Tetragonal Cs2HfBr4I2 from first principles

This crystal was modelled from Rb2TiBr4I2 (C2/m) by replacing Ti by Hf, then replacing Rb by Cs.

How was it computed?
r2SCAN: meta-GGA DFT (our DFT code), gave the structure
HSE06: hybrid DFT (VASP), at the r2SCAN geometry
PBEsol: plane-wave DFT (our DFT code), relaxed for itself
LDA: plane-wave DFT (VASP), at the r2SCAN geometry

Computing times, on virtual CPUs of a shared AMD EPYC server
Method | k-points | One run
r2SCAN (our DFT code) | 4×4×4 | 65 s on 1 CPU
PBEsol (our DFT code) | 4×4×4 | 52 s on 1 CPU
LDA (VASP) | 4×4×4 | not given
rSCAN (GPAW) | 4×4×4 | not given
HSE06 (VASP) | 2×2×2 | not given
One run is the wall time to compute the 9-atom cell from scratch, at fixed geometry with those k-points, plus any analysis of its bands, orbitals and charges, which differs between methods.

Spin-orbit coupling is left out of the properties listed below, though the crystal holds I. The formation energy's elemental references include the Br2 molecule and the I2 molecule.

Where are the atoms?
data_Cs2HfBr4I2
_symmetry_space_group_name_H-M 'I4/mmm'
_symmetry_Int_Tables_number 139
_cell_length_a 8.006
_cell_length_b 8.006
_cell_length_c 11.239
_cell_angle_alpha 90
_cell_angle_beta 90
_cell_angle_gamma 90
loop_
_atom_site_label
_atom_site_fract_x
_atom_site_fract_y
_atom_site_fract_z
Hf1 0 0 0
Br1 0.2306 0.2306 0
Cs1 0 0.5 0.25
I1 0 0 0.2552

Hf has 4 Br at 2.61 and 2 I at 2.87 Å.

What does the calculation predict?
Property | Method and value
Band gap (eV) | r2SCAN gives 3.03, HSE06 gives 3.67, PBEsol gives 2.53, LDA gives 2.47
Formation energy (eV/atom) | r2SCAN gives −1.903, PBEsol gives −1.709
Volume per atom (Å³) | r2SCAN gives 40.02, PBEsol gives 37.75
Bulk modulus (GPa) | PBEsol gives 11
Harmonic-mean hole mass (m_e) | PBEsol gives 0.95, LDA gives 1.03
Long-wavelength refractive index | r2SCAN gives 1.82, PBEsol gives 1.95, LDA gives 1.91
Shear modulus (GPa) | PBEsol gives 6

In r2SCAN the gap is nearly direct; the valence edge is mainly I p and Br p; the conduction edge is mainly Hf d.

What is known of its stability?
At 0 K, r2SCAN finds no imaginary vibration at the zone centre.